Relaxed structures: YScIn2N4

The amount of C in YScIn2N4 was varied, by putting it in place of one N atom (site 5 of 8) in cells of 32 and 16 atoms. In each cell the atoms and the lattice relaxed.

YScIn2N4 (Pm), relaxed in PBEsol (VASP):
{"group": "Pm", "cell": {"a": 5.7, "b": 3.324, "c": 10.845, "beta": 99.5}, "sites": [["In", "1a", 0.2571, 0, 0.7548], ["In", "1a", 0.7471, 0, 0.2484], ["In", "1b", 0.2463, 0.5, 0.2453], ["In", "1b", 0.996, 0.5, 0.5042], ["N", "1a", 0.1121, 0, 0.3725], ["N", "1a", 0.3845, 0, 0.1182], ["N", "1a", 0.6326, 0, 0.8765], ["N", "1a", 0.8692, 0, 0.632], ["N", "1b", 0.1298, 0.5, 0.8758], ["N", "1b", 0.3826, 0.5, 0.6299], ["N", "1b", 0.6207, 0.5, 0.3711], ["N", "1b", 0.8668, 0.5, 0.1227], ["Sc", "1b", 0.5054, 0.5, 0.9998], ["Sc", "1b", 0.7524, 0.5, 0.7509], ["Y", "1a", 0.0039, 0, 0.0004], ["Y", "1a", 0.4934, 0, 0.4977]]}

C substituting for N (site 5 of 8) in YScIn2N4 (Pm), 6.25% C, spin-polarized, relaxed in PBEsol (VASP):
32
Lattice="-5.7242 3.3271 -0.0245 5.7242 3.3271 0.0245 1.7524 3.3271 -10.7091" pbc="T T T"
Y 1.782 3.341 -10.691
Y 1.782 6.64 -10.691
N -1.966 6.657 -9.451
N 0.789 4.991 -9.38
N 3.758 6.651 -9.426
N 0.78 8.318 -9.392
In 2.74 4.991 -8.068
In 2.737 8.318 -8.081
In -0.133 6.657 -8.045
In 5.592 6.651 -8.021
N 1.731 3.326 -6.718
N -1.081 4.991 -6.748
N 4.637 4.991 -6.723
N 1.731 6.655 -6.718
Y 3.689 3.323 -5.365
Y 3.689 6.658 -5.365
In 0.833 4.991 -5.304
In 6.553 4.991 -5.287
N -0.131 3.316 -3.977
N -2.932 4.991 -3.973
N 2.844 4.991 -3.967
N -0.131 6.665 -3.977
Sc -0.967 1.664 -2.685
Sc -0.98 4.991 -2.669
In -3.823 3.331 -2.634
In 1.902 3.323 -2.61
C 0.994 4.991 -1.36
N 0.961 1.664 -1.327
N -1.859 3.341 -1.33
N 3.865 3.313 -1.305
Sc -2.819 1.664 -0.014
Sc -2.806 4.991 -0.018

C substituting for N (site 5 of 8) in YScIn2N4 (Pm), 12.5% C, relaxed in PBEsol (VASP):
16
Lattice="0 -3.314 0 -5.7645 0 -0.0508 1.7158 0 -10.7392" pbc="T T T"
Y -4.028 0 -10.747
N -2.015 0 -9.489
N 0.753 -1.657 -9.4
In -3.037 -1.657 -8.137
In -0.171 0 -8.061
N -1.138 -1.657 -6.786
N -4.061 0 -6.784
Y -2.078 0 -5.424
In 0.8 -1.657 -5.317
N -2.953 -1.657 -4.013
N -0.177 0 -4.027
Sc -0.996 -1.657 -2.695
In -3.847 0 -2.666
C -4.767 -1.657 -1.408
N -1.852 0 -1.34
Sc -2.824 -1.657 -0.026
